Orthorhombic Rb2CaBrClI2 from first principles

Rb2CaBrClI2 was derived from Rb2CaCl2I2 (I4/mmm) by replacing 50% of the Cl by Br in an ordered pattern.

Structure relaxed by HSE06 in our DFT code. Also run on that structure: the hybrid DD-r2SCANH+SOC (our DFT code). Relaxed separately: r2SCAN (our DFT code) and the machine-learned potential SevenNet-0.

Computing times, on virtual CPUs of a shared AMD EPYC server
Method | k-points | One run
HSE06 (our DFT code) | 5×5×5 | 47 s on 4 CPUs
r2SCAN (our DFT code) | 5×5×5 | 55 s on 1 CPU
r2SCAN+D3(BJ) (GPAW) | 5×5×5 | not given
mTASK (VASP) | 5×5×5 | not given
DD-r2SCANH+SOC (our DFT code) | 3×3×3 | 2.3 min on 6 CPUs
HSE06+BSE (VASP) | 4×4×4 | not given
SevenNet-0 | n/a | under 1 s on 1 CPU
One run is the wall time to compute the 7-atom cell from scratch, at fixed geometry with those k-points, plus any analysis of its bands, orbitals and charges, which differs between methods. One run of DD-r2SCANH+SOC (our DFT code) leaves out the run for its permittivity. The time of a method with +BSE in its name includes its semilocal bands and screening, but not the run whose gap it borrows.

A machine-learned potential finds that this structure, once disturbed, distorts and gains at least 6 meV per atom. The formation energy's elemental references include the Br2 molecule and the I2 molecule. DD-r2SCANH is a dielectric-dependent global hybrid on r2SCAN, whose share of exact exchange is 1/ε∞. By the cell's electronic permittivity in r2SCAN, 1/ε∞ is 36.1%.

The crystal is orthorhombic, Immm (No. 71), with a = 5.374 Å, b = 5.696 Å, c = 18.854 Å. Its sites are Br 2d (0, 1/2, 0); Cl 2b (1/2, 0, 0); Ca 2a (0, 0, 0); Rb 4i (0, 0, 0.3634); I 4i (0, 0, 0.1663). Rb has 2 Br at 3.72 and 5 I at 3.72 to 3.96 Å; Ca has 2 Br at 2.85, 2 Cl at 2.69 and 2 I at 3.13 Å.

Band gap (eV): HSE06 gives 4.99, r2SCAN gives 4.67, DD-r2SCANH+SOC gives 6.37
Formation energy (eV/atom): HSE06 gives −2.020, r2SCAN gives −2.177, SevenNet-0 gives −1.932
Volume per atom (Å³): HSE06 gives 41.23, r2SCAN gives 40.38, SevenNet-0 gives 41.43
Harmonic-mean electron mass (m_e): r2SCAN gives 0.349
Harmonic-mean hole mass (m_e): r2SCAN gives 1.44

In HSE06 the gap is direct. mTASK in the program VASP disagrees on the harmonic-mean electron mass, giving 0.954 m_e. LDA in the program Quantum ESPRESSO disagrees on the volume per atom, giving 36.19 Å³. Excitons were added by the Bethe-Salpeter equation (HSE06+BSE, in VASP), on PBEsol bands moved rigidly to the gap of HSE06. The equation's k-mesh and limited bands can put its refractive index 5% off, or 10% near the absorption edge. HSE06's gap is often 1 to 3 eV too narrow in a wide-gap crystal, and about 1 eV in a thin film, which puts the excitons too low by as much, and an index up to 15% too high. In HSE06+BSE, the mean refractive index at 589 nm is 1.93.

At 0 K, HSE06 finds no imaginary vibration at the zone centre, though SevenNet-0 finds it unstable against strain.